Crystal record: RuAgCo2 (P3m1)

This crystal was modelled from RuRhCo2 (P3m1; itself made from Co by substitution) by replacing Rh by Ag.

Method
PBE: plane-wave DFT (VASP), gave the structure
MACE-MPA-0: machine-learned potential, relaxed for itself
r2SCAN: meta-GGA DFT (VASP), at the PBE geometry

Computing times, on virtual CPUs of a shared server
Method | k-points | One run
PBE (VASP) | 16×16×4 | 2.2 min on 2 CPUs
r2SCAN (VASP) | 16×16×4 | 11 min on 2 CPUs
MACE-MPA-0 | n/a | under 1 s on 1 CPU
One run is the wall time to compute the 4-atom cell from scratch, at fixed geometry with those k-points, plus any analysis of its bands, orbitals and charges, which differs between methods.

The plasma energy is the unscreened one, from the bands' slopes on the Fermi surface, which was sampled on a fine grid of its own, and not on the k-mesh. It is not the plasmon's energy, which is shifted by transitions between bands. Among metals that have been measured, Drude fits to optical data mostly come within 10% of such values for simple and noble metals. They are up to about 40% lower for transition metals and their compounds, and lower still for strongly correlated ones. The mean over directions is a root mean square, and can be far from the value in any one direction: here the values in the basal plane and along c differ by a factor of up to 1.7. The spins were started parallel, and another order may lie lower.

Structure
The crystal is trigonal (P3m1). Its primitive cell in fractional coordinates:
a, b, c = 2.67, 2.67, 8.692 Å; α, β, γ = 90°, 90°, 120°
Co 0.6667 0.3333 0.4016
Co 0.3333 0.6667 0.6176
Ru 0.6667 0.3333 0.8467
Ag 0.3333 0.6667 0.134

Properties
Formation energy (eV/atom): PBE gives 0.300, MACE-MPA-0 gives 0.312
Spin moment per atom (μB): PBE gives 0.75, r2SCAN gives 0.85
Volume per atom (Å³): PBE gives 13.42, MACE-MPA-0 gives 13.47
Drude plasma energy (mean over directions), in eV: PBE gives 5.21

It has no band gap in PBE, and the states at the Fermi level are mainly Co d and Ru d.

Stability
At 0 K, MACE-MPA-0 finds no imaginary vibration in a supercell of 64 atoms. In PBE it is unstable against its elements.